Relaxed structures: SnP

In SnP, one Sn atom in 18 was replaced by Pb or Bi. All runs used one cell of 36 atoms, in which the atoms and the lattice relaxed.

Pb substituting for Sn in SnP (P-3m1), 1 in 18, relaxed in PBE (Quantum ESPRESSO):
{"group": "R3m", "cell": {"a": 12.513, "c": 20.948}, "sites": [["P", "9b", 0.1041, 0.552, 0.8379], ["P", "9b", 0.1089, 0.5545, 0.9423], ["P", "9b", 0.1099, 0.555, 0.5022], ["P", "9b", 0.1106, 0.2212, 0.6082], ["P", "9b", 0.1109, 0.5555, 0.6069], ["P", "9b", 0.111, 0.5555, 0.1698], ["Pb", "3a", 0, 0, 0.1106], ["Sn", "3a", 0, 0, 0.4454], ["Sn", "3a", 0, 0, 0.7784], ["Sn", "9b", 0.2212, 0.4423, 0.6639], ["Sn", "9b", 0.2218, 0.4436, 0.9991], ["Sn", "9b", 0.2222, 0.4444, 0.3339], ["Sn", "18c", 0.0013, 0.3345, 0.1122]]}

Bi substituting for Sn in SnP (P-3m1), 1 in 18, relaxed in PBE (Quantum ESPRESSO):
{"group": "R3m", "cell": {"a": 12.478, "c": 21.058}, "sites": [["Bi", "3a", 0, 0, 0.1146], ["P", "9b", 0.1028, 0.5514, 0.838], ["P", "9b", 0.1104, 0.5552, 0.9421], ["P", "9b", 0.1104, 0.5552, 0.1701], ["P", "9b", 0.1107, 0.5554, 0.6068], ["P", "9b", 0.1108, 0.5554, 0.2749], ["P", "9b", 0.1111, 0.5555, 0.5023], ["Sn", "3a", 0, 0, 0.4455], ["Sn", "3a", 0, 0, 0.778], ["Sn", "9b", 0.2216, 0.1108, 0.9973], ["Sn", "9b", 0.2218, 0.4436, 0.9995], ["Sn", "9b", 0.2221, 0.4442, 0.3335], ["Sn", "18c", 0.0021, 0.3339, 0.4447]]}
